Hexagonal SrLi9Co2 from first principles

SrLi9Co2 was modelled from CaMg9Co2 (P6/mmm; itself made from CaCo2Al9 by substitution) by replacing Mg by Li, then replacing Ca by Sr.

Method
Structure relaxed by PBEsol in the program VASP. Also run on that structure: LAK (VASP). Relaxed separately: the machine-learned potential MACE-MPA-0.

Computing times, on virtual CPUs of a shared server
Method | k-points | One run
PBEsol (VASP) | 4×4×11 | 2.9 min on 4 CPUs
LAK (VASP) | 4×4×11 | 9.9 min on 6 CPUs
MACE-MPA-0 | n/a | under 1 s on 1 CPU
One run is the wall time to compute the 12-atom cell from scratch, at fixed geometry with those k-points, plus any analysis of its bands, orbitals and charges, which differs between methods.

A machine-learned potential finds that this structure, once disturbed, distorts and gains at least 59 meV per atom. The density of states is a broadened average over interpolated bands, and can be 20% or more from the value at the Fermi level itself. The spins were started parallel, and another order may lie lower.

Structure
Hexagonal, P6/mmm (No. 191), with a = 9.198 Å, c = 2.957 Å
Li 3f (0, 1/2, 0), 6m (0.2014, 0.4028, 1/2)
Sr 1a (0, 0, 0)
Co 2c (1/3, 2/3, 0)

Stability
At 0 K, MACE-MPA-0 finds it unstable, with imaginary vibration in a supercell of 48 atoms (down to 135i cm⁻¹). In PBEsol it is unstable against its elements.

Properties
Property | PBEsol | MACE-MPA-0 | LAK
Formation energy (eV/atom) | 0.297 | 0.248 | n/a
Spin moment per atom (μB) | 0.16 | n/a | 0.33
Volume per atom (Å³) | 18.05 | 19.46 | n/a
Bulk modulus (GPa) | n/a | 13 | n/a
Density of states within 0.4 eV of E_F (states/eV per atom) | 0.80 | n/a | 0.40

It has no band gap in PBEsol, and the states at the Fermi level are mainly Co d. In GPAW, PBEsol converged to another spin state.